Orthorhombic La2PdNiGa4 from first principles

The starting structure is that of LaNiGa2 (Cmmm), with 1/2 of the Ni replaced by Pd in one ordered arrangement.

We optimised the atoms and lattice with plane-wave PBEsol in VASP, keeping the symmetry. For comparison we relaxed it with the machine-learned potential PET-OMat-S.

Computing times, on virtual CPUs of a shared server
Method | k-points | One run
PBEsol (VASP) | 9×9×9 | 2.8 min on 6 CPUs
PET-OMat-S | n/a | under 1 s on 1 CPU
One run is the wall time to compute the 8-atom cell from scratch, at fixed geometry with those k-points, plus any analysis of its bands, orbitals and charges, which differs between methods.

The density of states is a broadened average over interpolated bands, and can be 20% or more from the value at the Fermi level itself. The properties listed below are for a state with no moment on Ni. The k-mesh alone can make changes of about 3% in the density of states, so its trend here is hardly resolved.

The crystal is orthorhombic (Amm2). Its primitive cell in POSCAR format:
La2PdNiGa4
1.0
-4.2321 0 0
0 -4.2219 0
2.116 0 8.9291
Ni Ga Pd La
1 4 1 2
Direct
0.4264 0.5 0.8528
0.4935 0 0.987
0.9938 0.5 0.9876
0.7159 0.5 0.4319
0.2932 0.5 0.5863
0.576 0.5 0.1519
0.8586 0 0.7172
0.1426 0 0.2852

Formation energy (eV/atom): PBEsol gives −0.711, PET-OMat-S gives −0.678
Volume per atom (Å³): PBEsol gives 19.94, PET-OMat-S gives 20.88
Bulk modulus (GPa): PET-OMat-S gives 80
Density of states at E_F (states/eV per atom): PBEsol gives 0.67

It has no band gap in PBEsol. PBEsol in the program GPAW has no result, as it didn't converge within the allowed steps.

At 0 K, PET-OMat-S finds a vibration that is very soft or unstable.